Relaxed structures: Sr2CaTa3O9

One point defect at a time was put into Sr2CaTa3O9: O vacancy (site 1 of 4); Ca-on-Sr antisite; Ta vacancy (site 1 of 2). The perfect cell has 30 atoms. Its lattice was held, and the atoms relaxed.

Sr2CaTa3O9 (P4/mmm), relaxed in PBEsol (VASP):
{"group": "P4/mmm", "cell": {"a": 4.005, "c": 12.065}, "sites": [["Ca", "1d", 0.5, 0.5, 0.5], ["O", "1b", 0, 0, 0.5], ["O", "2f", 0, 0.5, 0], ["O", "2g", 0, 0, 0.1675], ["O", "4i", 0, 0.5, 0.3361], ["Sr", "2h", 0.5, 0.5, 0.1675], ["Ta", "1a", 0, 0, 0], ["Ta", "2g", 0, 0, 0.335]]}

A neutral O vacancy (site 1 of 4) in Sr2CaTa3O9 (P4/mmm), 30-atom cell, relaxed in PBEsol (VASP):
{"group": "Fmmm", "cell": {"a": 8.011, "b": 8.011, "c": 24.13}, "sites": [["Ca", "8d", 0.25, 0, 0.25], ["O", "4b", 0, 0, 0.5], ["O", "8c", 0, 0.25, 0.25], ["O", "8e", 0.25, 0.25, 0], ["O", "8i", 0, 0, 0.1724], ["O", "8i", 0, 0, 0.3336], ["O", "16j", 0.25, 0.25, 0.1682], ["O", "16m", 0, 0.2382, 0.0836], ["Sr", "16n", 0.2376, 0, 0.4201], ["Ta", "8h", 0, 0.2296, 0], ["Ta", "16m", 0, 0.249, 0.1674]]}

A neutral Ca-on-Sr antisite in Sr2CaTa3O9 (P4/mmm), 30-atom cell, relaxed in PBEsol (VASP):
{"group": "I4mm", "cell": {"a": 5.664, "c": 24.13}, "sites": [["Ca", "2a", 0, 0, 0.0721], ["Ca", "2a", 0, 0, 0.2353], ["Ca", "2a", 0, 0, 0.757], ["O", "4b", 0, 0.5, 0.0844], ["O", "4b", 0, 0.5, 0.2504], ["O", "4b", 0, 0.5, 0.4171], ["O", "8c", 0.2467, 0.2467, 0.8333], ["O", "8c", 0.2474, 0.2474, 0.0016], ["O", "8c", 0.2484, 0.2484, 0.1684], ["Sr", "2a", 0, 0, 0.4142], ["Sr", "2a", 0, 0, 0.5858], ["Sr", "2a", 0, 0, 0.9154], ["Ta", "4b", 0, 0.5, 0.0009], ["Ta", "4b", 0, 0.5, 0.1676], ["Ta", "4b", 0, 0.5, 0.333]]}

A neutral Ta vacancy (site 1 of 2) in Sr2CaTa3O9 (P4/mmm), 30-atom cell, relaxed in PBEsol (VASP):
{"group": "I4/mmm", "cell": {"a": 5.664, "c": 24.13}, "sites": [["Ca", "4d", 0, 0.5, 0.25], ["O", "4e", 0, 0, 0.0895], ["O", "4e", 0, 0, 0.2508], ["O", "4e", 0, 0, 0.4132], ["O", "8h", 0.2406, 0.2406, 0.5], ["O", "16m", 0.2493, 0.2493, 0.3265], ["Sr", "8g", 0, 0.5, 0.0681], ["Ta", "2b", 0, 0, 0.5], ["Ta", "4e", 0, 0, 0.1652], ["Ta", "4e", 0, 0, 0.3315]]}
